Relaxed structures: CoNiAl2

In CoNiAl2, one Co atom in 8 was replaced by Fe, Zn or Ru. All runs used one cell of 32 atoms, in which the atoms and the lattice relaxed.

Zn substituting for Co in CoNiAl2 (P4/mmm), 1 in 8, spin-polarized, relaxed in PBEsol (Quantum ESPRESSO):
{"group": "I4/mmm", "cell": {"a": 8.1, "c": 11.387}, "sites": [["Al", "16n", 0, 0.2489, 0.3777], ["Al", "16n", 0, 0.2565, 0.1264], ["Co", "2b", 0, 0, 0.5], ["Co", "4c", 0, 0.5, 0], ["Co", "8h", 0.2498, 0.2498, 0], ["Ni", "4d", 0, 0.5, 0.25], ["Ni", "4e", 0, 0, 0.2513], ["Ni", "8f", 0.25, 0.25, 0.25], ["Zn", "2a", 0, 0, 0]]}
